Relaxed structures: Cd3ZnSe4

Biaxial strain was applied to Cd3ZnSe4 in the (0001) plane. Positive strain is tensile. The atoms and the rest of the lattice relaxed, so that the only stress is the imposed one.

Cd3ZnSe4 (P3m1), -0.75% biaxial strain in the (0001) plane, relaxed in PBEsol (VASP):
{"group": "P3m1", "cell": {"a": 4.185, "c": 13.987}, "sites": [["Cd", "1a", 0, 0, 0.2523], ["Cd", "1c", "2/3", "1/3", 0.5106], ["Cd", "1c", "2/3", "1/3", 0.9944], ["Se", "1a", 0, 0, 0.4399], ["Se", "1a", 0, 0, 0.9242], ["Se", "1c", "2/3", "1/3", 0.1819], ["Se", "1c", "2/3", "1/3", 0.6989], ["Zn", "1a", 0, 0, 0.7495]]}

Cd3ZnSe4 (P3m1), -1.5% biaxial strain in the (0001) plane, relaxed in PBEsol (VASP):
{"group": "P3m1", "cell": {"a": 4.153, "c": 14.073}, "sites": [["Cd", "1a", 0, 0, 0.2531], ["Cd", "1c", "2/3", "1/3", 0.5115], ["Cd", "1c", "2/3", "1/3", 0.9951], ["Se", "1a", 0, 0, 0.4392], ["Se", "1a", 0, 0, 0.9234], ["Se", "1c", "2/3", "1/3", 0.1811], ["Se", "1c", "2/3", "1/3", 0.6984], ["Zn", "1a", 0, 0, 0.7499]]}

Cd3ZnSe4 (P3m1), -2.25% biaxial strain in the (0001) plane, relaxed in PBEsol (VASP):
{"group": "P3m1", "cell": {"a": 4.121, "c": 14.161}, "sites": [["Cd", "1a", 0, 0, 0.2539], ["Cd", "1c", "2/3", "1/3", 0.5124], ["Cd", "1c", "2/3", "1/3", 0.9958], ["Se", "1a", 0, 0, 0.4385], ["Se", "1a", 0, 0, 0.9225], ["Se", "1c", "2/3", "1/3", 0.1803], ["Se", "1c", "2/3", "1/3", 0.6978], ["Zn", "1a", 0, 0, 0.7504]]}

Cd3ZnSe4 (P3m1), -2.25% biaxial strain in the (0001) plane, other dimensions held, relaxed in PBEsol (VASP):
{"group": "P3m1", "cell": {"a": 4.121, "c": 13.901}, "sites": [["Cd", "1a", 0, 0, 0.2532], ["Cd", "1c", "2/3", "1/3", 0.5118], ["Cd", "1c", "2/3", "1/3", 0.9949], ["Se", "1a", 0, 0, 0.4394], ["Se", "1a", 0, 0, 0.9231], ["Se", "1c", "2/3", "1/3", 0.1812], ["Se", "1c", "2/3", "1/3", 0.6989], ["Zn", "1a", 0, 0, 0.7492]]}
